Orthorhombic Ti3SiC from first principles

The starting structure is a calculated one from the Alexandria database (agm002202824).

Method
We optimised the atoms and lattice with plane-wave r2SCAN, keeping the symmetry. For comparison we relaxed it with the hybrid HSE06, PBEsol and the machine-learned potential SevenNet-l3i5.

Computing times, on virtual CPUs of a shared AMD EPYC server
Method | k-points | One run
r2SCAN | 12×12×4 | 1.7 min on 1 CPU
PBEsol | 12×12×4 | 53 s on 1 CPU
r2SCAN+SOC | 12×12×4 | 2.2 min on 2 CPUs
HSE06 | 11×11×4 | 78 s on 8 CPUs
SevenNet-l3i5 | n/a | under 1 s on 1 CPU
One run is the wall time to compute the 10-atom cell from scratch, at fixed geometry with those k-points, plus any analysis of its bands, orbitals and charges, which differs between methods.

The formation energy's elemental references include diamond-cubic C. HSE06 tends to make a metal's bands too wide and its moments too large, so a GGA is often nearer to measurement. The density of states is a broadened average over interpolated bands, and can be 20% or more from the value at the Fermi level itself.

Structure
The crystal is orthorhombic (Cmcm). Its primitive cell in POSCAR format:
Ti3SiC
1.0
1.575 -5.2148 0
1.575 5.2148 0
0 0 8.2271
C Si Ti
2 2 6
Direct
0 0 0
0 0 0.5
0.2507 0.7493 0.25
0.7493 0.2507 0.75
0.9513 0.0487 0.25
0.0487 0.9513 0.75
0.6305 0.3695 0.0456
0.3695 0.6305 0.9544
0.3695 0.6305 0.5456
0.6305 0.3695 0.4544

Stability
At 0 K, PBEsol finds no imaginary vibration at the zone centre.

Properties
Property | r2SCAN | HSE06 | PBEsol | SevenNet-l3i5
Formation energy (eV/atom) | −0.901 | −0.913 | −0.878 | −0.868
Volume per atom (Å³) | 13.51 | 13.32 | 13.23 | 13.61
Bulk modulus (GPa) | 174 | 183 | 176 | 162
Density of states at E_F (states/eV per atom) | 0.59 | 0.45 | 0.60 | n/a
Shear modulus (GPa) | 115 | 123 | 115 | 74
Debye temperature from elasticity (K) | 700 | 720 | 697 | 565
Highest phonon at Γ (cm⁻¹) | n/a | 652 | 642 | 589

It has no band gap in r2SCAN, and the states at the Fermi level are mainly Ti d. It has none in HSE06 either.